Relaxed structures: Ta2O5

In Ta2O5, every O atom was replaced by S or Se. Each began in the structure of Ta2O5, and the atoms and the lattice relaxed within its symmetry.

Ta2S5 (Pmm2), unstable to distortion according to a learned potential, relaxed in PBE (VASP):
{"group": "Pmm2", "cell": {"a": 4.696, "b": 8.971, "c": 7.598}, "sites": [["S", "1a", 0, 0, 0.113], ["S", "1b", 0, 0.5, 0.8469], ["S", "1c", 0.5, 0, 0.4392], ["S", "1d", 0.5, 0.5, 0.5397], ["S", "2g", 0, 0.1599, 0.7147], ["S", "2g", 0, 0.2806, 0.3408], ["S", "2h", 0.5, 0.2923, 0.038], ["Ta", "1a", 0, 0, 0.4429], ["Ta", "1b", 0, 0.5, 0.5255], ["Ta", "2g", 0, 0.2529, 0.99]]}

Ta2Se5 (Pmm2), unstable to distortion according to a learned potential, relaxed in PBE (VASP):
{"group": "Pmm2", "cell": {"a": 4.927, "b": 9.417, "c": 8.027}, "sites": [["Se", "1a", 0, 0, 0.1114], ["Se", "1b", 0, 0.5, 0.8463], ["Se", "1c", 0.5, 0, 0.4376], ["Se", "1d", 0.5, 0.5, 0.5386], ["Se", "2g", 0, 0.161, 0.7129], ["Se", "2g", 0, 0.2801, 0.3375], ["Se", "2h", 0.5, 0.2983, 0.0495], ["Ta", "1a", 0, 0, 0.4407], ["Ta", "1b", 0, 0.5, 0.5246], ["Ta", "2g", 0, 0.253, 0.9876]]}
